Relaxed structures: SnGe2Sb2Te6

In SnGe2Sb2Te6, every Te atom was replaced by S or Se. Each began in the structure of SnGe2Sb2Te6, and the atoms and the lattice relaxed within its symmetry.

SnGe2Sb2Te6 (R3m), relaxed in r2SCAN+rVV10 (VASP):
{"group": "R3m", "cell": {"a": 4.257, "c": 64.555}, "sites": [["Ge", "3a", 0, 0, 0.4586], ["Ge", "3a", 0, 0, 0.7363], ["Sb", "3a", 0, 0, 0.1847], ["Sb", "3a", 0, 0, 0.913], ["Sn", "3a", 0, 0, 0.6432], ["Te", "3a", 0, 0, 0.0014], ["Te", "3a", 0, 0, 0.1036], ["Te", "3a", 0, 0, 0.2732], ["Te", "3a", 0, 0, 0.3817], ["Te", "3a", 0, 0, 0.5488], ["Te", "3a", 0, 0, 0.8246]]}

SnGe2Sb2S6 (R3m), relaxed in rev-vdW-DF2 (VASP):
{"group": "R3m", "cell": {"a": 3.833, "c": 60.311}, "sites": [["Ge", "3a", 0, 0, 0.4574], ["Ge", "3a", 0, 0, 0.7341], ["S", "3a", 0, 0, 0.0036], ["S", "3a", 0, 0, 0.1037], ["S", "3a", 0, 0, 0.2711], ["S", "3a", 0, 0, 0.381], ["S", "3a", 0, 0, 0.5482], ["S", "3a", 0, 0, 0.8257], ["Sb", "3a", 0, 0, 0.1847], ["Sb", "3a", 0, 0, 0.9126], ["Sn", "3a", 0, 0, 0.6469]]}

SnGe2Sb2Se6 (R3m), relaxed in rev-vdW-DF2 (VASP):
{"group": "R3m", "cell": {"a": 4.017, "c": 61.327}, "sites": [["Ge", "3a", 0, 0, 0.2659], ["Ge", "3a", 0, 0, 0.5425], ["Sb", "3a", 0, 0, 0.0866], ["Sb", "3a", 0, 0, 0.8151], ["Se", "3a", 0, 0, 0.1748], ["Se", "3a", 0, 0, 0.4511], ["Se", "3a", 0, 0, 0.6201], ["Se", "3a", 0, 0, 0.727], ["Se", "3a", 0, 0, 0.897], ["Se", "3a", 0, 0, 0.9966], ["Sn", "3a", 0, 0, 0.3543]]}
